Cubic RbNaPtI6 from first principles

RbNaPtI6 was built from RbKPtI6 (F-43m; itself made from Rb2PtI6 by substitution) by replacing K by Na.

We optimised the atoms and lattice with plane-wave PBEsol in VASP, keeping the symmetry. We then ran the hybrid HSE06@PBE (GPAW) on the result. For comparison we relaxed it with the machine-learned potential PET-OMat-S.

Computing times, on virtual CPUs of a shared server
Method | k-points | One run
PBEsol (VASP) | 4×4×4 | not given
HSE06@PBE (GPAW) | 2×2×2 | 69 s on 2 CPUs
PET-OMat-S | n/a | under 1 s on 1 CPU
One run is the wall time to compute the 9-atom cell from scratch, at fixed geometry with those k-points, plus any analysis of its bands, orbitals and charges, which differs between methods.

A machine-learned potential finds that this structure, once disturbed, distorts and gains at least 30 meV per atom. Spin-orbit coupling is left out of the properties listed below, though the crystal holds I and Pt. The formation energy's elemental references include the I2 molecule.

Property | PBEsol | HSE06@PBE | PET-OMat-S
Band gap (eV) | 0.14 | 0.87 | n/a
Formation energy (eV/atom) | −0.871 | n/a | −0.802
Volume per atom (Å³) | 37.31 | n/a | 40.87
Highest TO phonon at Γ (cm⁻¹) | 187 | n/a | 175

The PBEsol gap is so narrow that the bands may be crossed or inverted.

At 0 K, PBEsol finds it unstable, with imaginary vibration at the zone centre (down to 69i cm⁻¹).

The crystal is cubic, F-43m (No. 216), with a = 11.033 Å. Its sites are Na 4c (1/4, 1/4, 1/4); Rb 4d (1/4, 1/4, 3/4); I 24f (0, 0, 0.2415); Pt 4a (0, 0, 0). Pt has 6 I at 2.66 Å.